Relaxed structures: CdMg4S5

One point defect at a time was put into CdMg4S5: S vacancy (site 4 of 5); Mg vacancy (site 2 of 4). The perfect cell has 30 atoms. Its lattice was held, and the atoms relaxed.

CdMg4S5 (Cm), relaxed in r2SCAN (VASP):
{"group": "Cm", "cell": {"a": 6.997, "b": 4.04, "c": 16.538, "beta": 98.11}, "sites": [["Cd", "2a", 0.2338, 0.5, 0.2015], ["Mg", "2a", 0.2662, 0, 0.7983], ["Mg", "2a", 0.3668, 0.5, 0.6004], ["Mg", "2a", 0.4679, 0, 0.404], ["Mg", "2a", 0.498, 0.5, 0.994], ["S", "2a", 0.0178, 0.5, 0.5535], ["S", "2a", 0.0478, 0, 0.1434], ["S", "2a", 0.2856, 0.5, 0.3572], ["S", "2a", 0.3158, 0, 0.9476], ["S", "2a", 0.4169, 0.5, 0.7503]]}

CdMg4S5 (Cm), relaxed in PBEsol (VASP):
{"group": "Cm", "cell": {"a": 6.989, "b": 4.035, "c": 16.458, "beta": 98.14}, "sites": [["Cd", "2a", 0.2336, 0.5, 0.2012], ["Mg", "2a", 0.2663, 0, 0.7983], ["Mg", "2a", 0.3666, 0.5, 0.5999], ["Mg", "2a", 0.4676, 0, 0.403], ["Mg", "2a", 0.4982, 0.5, 0.9946], ["S", "2a", 0.0177, 0.5, 0.5531], ["S", "2a", 0.0482, 0, 0.1448], ["S", "2a", 0.2854, 0.5, 0.3563], ["S", "2a", 0.3161, 0, 0.9483], ["S", "2a", 0.417, 0.5, 0.7504]]}

CdMg4S5 (Cm), relaxed in AM05 (SIESTA):
{"group": "Cm", "cell": {"a": 7.054, "b": 4.073, "c": 16.591, "beta": 98.15}, "sites": [["Cd", "2a", 0.2664, 0, 0.7996], ["Mg", "2a", 0.0013, 0, 0.004], ["Mg", "2a", 0.0328, 0.5, 0.5981], ["Mg", "2a", 0.1336, 0, 0.4006], ["Mg", "2a", 0.2336, 0.5, 0.201], ["S", "2a", 0.0831, 0, 0.2495], ["S", "2a", 0.1836, 0.5, 0.0507], ["S", "2a", 0.2152, 0, 0.6453], ["S", "2a", 0.451, 0.5, 0.8535], ["S", "2a", 0.4827, 0, 0.4477]]}

A neutral S vacancy (site 4 of 5) in CdMg4S5 (Cm), 30-atom cell, relaxed in r2SCAN (VASP):
29
Lattice="0 6.9974 0 6.06 3.4987 0 -2.02 -1.1662 -16.3727" pbc="T T T"
Mg -0.042 2.356 -16.355
Mg 4.039 9.282 -16.355
S -0.152 2.42 -13.895
S 2.173 5.919 -13.906
S 4.04 9.155 -13.895
Cd 2.02 3.501 -13.231
Cd 0.002 6.996 -13.231
Cd 4.037 6.996 -12.275
S 0.001 0 -10.6
S 2.021 3.499 -10.6
Mg -0.026 4.65 -9.903
Mg 4.04 4.698 -9.903
Mg 2.048 8.148 -9.903
S -0.034 4.645 -7.443
S 4.04 4.705 -7.441
S 2.055 8.144 -7.441
Mg 2.02 3.499 -6.64
Mg 0 6.997 -6.64
Mg 4.041 6.998 -6.542
S 2.016 3.501 -4.162
S 0 6.992 -4.162
S 4.045 7 -4.095
Mg 0.012 2.318 -3.288
Mg 4.034 2.35 -3.288
Mg 2.015 5.828 -3.288
S 0.004 2.297 -0.825
S 4.011 2.354 -0.825
S 2.041 5.843 -0.826
Mg 4.08 7.02 0.001

A neutral S vacancy (site 4 of 5) in CdMg4S5 (Cm), 30-atom cell, relaxed in PBEsol (VASP):
29
Lattice="0 6.9888 0 6.0525 3.4944 0 -2.0175 -1.1648 -16.2922" pbc="T T T"
Mg -0.041 2.352 -16.26
Mg 2.056 5.846 -16.282
Mg 4.034 9.271 -16.26
S -0.145 2.414 -13.794
S 2.164 5.909 -13.81
S 4.035 9.151 -13.794
Cd 2.018 3.498 -13.136
Cd 0.004 6.987 -13.136
Cd 4.032 6.987 -12.253
S 0.001 0 -10.546
S 2.018 3.495 -10.546
Mg -0.061 4.624 -9.885
Mg 4.035 4.733 -9.885
Mg 2.082 8.117 -9.885
S -0.04 4.636 -7.422
S 4.035 4.706 -7.42
S 2.058 8.13 -7.42
Mg 2.017 3.495 -6.635
Mg 0 6.988 -6.635
Mg 4.036 6.989 -6.508
S 2.013 3.497 -4.15
S 0 6.983 -4.15
S 4.04 6.991 -4.061
Mg 0.016 2.313 -3.272
Mg 4.028 2.352 -3.272
Mg 2.007 5.818 -3.273
S 0.005 2.293 -0.808
S 4.006 2.352 -0.808
S 2.038 5.836 -0.808

A neutral S vacancy (site 4 of 5) in CdMg4S5 (Cm), 30-atom cell, relaxed in AM05 (SIESTA):
29
Lattice="0 7.0542 0 6.1091 3.5271 0 -2.0364 -1.1757 -16.424" pbc="T T T"
Mg -0.045 2.375 -16.363
Mg 2.076 5.901 -16.39
Mg 4.071 9.355 -16.363
S -0.132 2.425 -13.866
S 2.166 5.953 -13.885
S 4.071 9.254 -13.866
Cd 2.035 3.531 -13.213
Cd 0.002 7.051 -13.213
Cd 4.067 7.051 -12.401
S 0.001 0 -10.636
S 2.037 3.528 -10.636
Mg -0.104 4.643 -10.003
Mg 4.073 4.827 -10.004
Mg 2.145 8.168 -10.004
S -0.047 4.676 -7.507
S 4.074 4.761 -7.507
S 2.087 8.202 -7.507
Mg 0.001 0.001 -6.719
Mg 2.038 3.528 -6.719
Mg 4.076 7.056 -6.564
S 2.033 3.53 -4.194
S 0.001 7.05 -4.194
S 4.079 7.058 -4.087
Mg 0.021 2.333 -3.293
Mg 4.067 2.379 -3.293
Mg 2.025 5.872 -3.295
S 0.006 2.312 -0.795
S 4.042 2.376 -0.795
S 2.055 5.889 -0.796

A neutral Mg vacancy (site 2 of 4) in CdMg4S5 (Cm), 30-atom cell, spin-polarized, relaxed in r2SCAN (VASP):
29
Lattice="0 6.9974 0 6.06 3.4987 0 -2.02 -1.1662 -16.3727" pbc="T T T"
S 0.003 2.333 -14.04
S 4.042 2.335 -14.04
S 2.022 5.832 -14.032
Cd 0.001 0.002 -13.082
Cd 2.022 3.499 -13.082
Cd 4.043 6.999 -13.082
S -0.001 -0.001 -10.541
S 2.019 3.498 -10.541
S 4.04 6.997 -10.543
Mg -0.009 4.66 -9.762
Mg 4.039 4.675 -9.764
Mg 2.028 8.158 -9.764
S 1.926 1.218 -7.333
S 4.038 4.558 -7.333
S 0.088 4.716 -7.331
Mg 2.018 3.498 -6.472
Mg -0.001 6.996 -6.472
S 0 0 -4.043
S 2.02 3.499 -4.043
S 4.041 6.998 -4.037
Mg -0.003 2.335 -3.314
Mg 2.024 5.834 -3.314
Mg 4.04 9.326 -3.314
S -0.004 2.335 -0.858
S 2.023 5.833 -0.859
S 4.04 9.325 -0.858
Mg 0 0 -0.118
Mg 2.02 3.499 -0.118
Mg 4.039 6.997 -0.108

A neutral Mg vacancy (site 2 of 4) in CdMg4S5 (Cm), 30-atom cell, spin-polarized, relaxed in PBEsol (VASP):
29
Lattice="0 6.9888 0 6.0525 3.4944 0 -2.0175 -1.1648 -16.2922" pbc="T T T"
S 0.008 2.33 -13.955
S 4.039 2.336 -13.955
S 2.018 5.824 -13.944
Cd 0.003 0.003 -13.011
Cd 2.022 3.495 -13.011
Cd 4.041 6.992 -13.024
S 0 0 -10.495
S 2.018 3.494 -10.495
S 4.037 6.99 -10.514
Mg -0.011 4.653 -9.704
Mg 4.035 4.674 -9.707
Mg 2.03 8.147 -9.707
S 1.958 1.198 -7.282
S 4.034 4.591 -7.282
S 0.052 4.689 -7.279
Mg 2.015 3.495 -6.455
Mg -0.001 6.986 -6.455
S 4.033 6.988 -4.053
S -0.002 -0.001 -4.017
S 2.016 3.493 -4.017
Mg -0.016 2.337 -3.312
Mg 2.03 5.831 -3.312
Mg 4.034 9.301 -3.312
S -0.007 2.333 -0.848
S 2.02 5.826 -0.849
S 4.035 9.311 -0.848
Mg -0.001 0.001 -0.126
Mg 2.018 3.493 -0.126
Mg 4.032 6.987 -0.111

A neutral Mg vacancy (site 2 of 4) in CdMg4S5 (Cm), 30-atom cell, spin-polarized, relaxed in AM05 (SIESTA):
29
Lattice="0 7.0542 0 6.1091 3.5271 0 -2.0364 -1.1757 -16.424" pbc="T T T"
S 0.008 2.35 -14.036
S 4.076 2.359 -14.036
S 2.035 5.878 -14.028
Cd 0.002 0.002 -13.125
Cd 2.039 3.528 -13.125
Cd 4.077 7.057 -13.146
S -0.001 0 -10.597
S 2.036 3.527 -10.597
S 4.074 7.055 -10.629
Mg -0.015 4.694 -9.797
Mg 4.072 4.72 -9.799
Mg 2.051 8.221 -9.799
S 2.006 1.192 -7.345
S 0.027 4.718 -7.344
S 4.071 4.668 -7.345
Mg -0.002 -0.001 -6.537
Mg 2.035 3.526 -6.537
S -0.002 -0.001 -4.064
S 2.035 3.526 -4.064
S 4.072 7.054 -4.076
Mg -0.011 2.356 -3.332
Mg 2.044 5.883 -3.332
Mg 4.071 9.394 -3.332
S -0.005 2.356 -0.842
S 2.039 5.88 -0.843
S 4.074 9.399 -0.842
Mg 0 0.002 -0.098
Mg 2.039 3.526 -0.098
Mg 4.071 7.053 -0.088
